Ru2CoNiGe4 (R-3m)

This crystal was modelled from Ru2CoNiAl4 (R-3m; itself made from RuNiAl2 by substitution) by replacing Al by Ge.

How was it computed?
We optimised the atoms and lattice with plane-wave PBEsol in VASP, keeping the symmetry. For comparison we relaxed it with the machine-learned potential SevenNet-0.

Computing times, on virtual CPUs of a shared server
Method | k-points | One run
PBEsol (VASP) | 11×11×11 | 2.2 min on 6 CPUs
SevenNet-0 | n/a | under 1 s on 1 CPU
One run is the wall time to compute the 8-atom cell from scratch, at fixed geometry with those k-points, plus any analysis of its bands, orbitals and charges, which differs between methods.

A machine-learned potential finds that this structure, once disturbed, distorts and gains at least 83 meV per atom. The density of states is a broadened average over interpolated bands, and can be 20% or more from the value at the Fermi level itself. The properties listed below are for a state with no moment on Co or Ni.

Where are the atoms?
Trigonal, R-3m (No. 166, hexagonal axes), with a = 4.177 Å, c = 20.730 Å
Ge 6c (0, 0, 0.3739), 6c (0, 0, 0.1241)
Co 3b (0, 0, 1/2)
Ni 3a (0, 0, 0)
Ru 6c (0, 0, 0.2463)

What does the calculation predict?
Property | Method and value
Formation energy (eV/atom) | PBEsol gives −0.104, SevenNet-0 gives −0.148
Volume per atom (Å³) | PBEsol gives 13.05, SevenNet-0 gives 13.59
Density of states at E_F (states/eV per atom) | PBEsol gives 0.78

It has no band gap in PBEsol, and the states at the Fermi level are mainly Ru d, Ni d and Co d.

What is known of its stability?
At 0 K, SevenNet-0 finds it unstable against strain.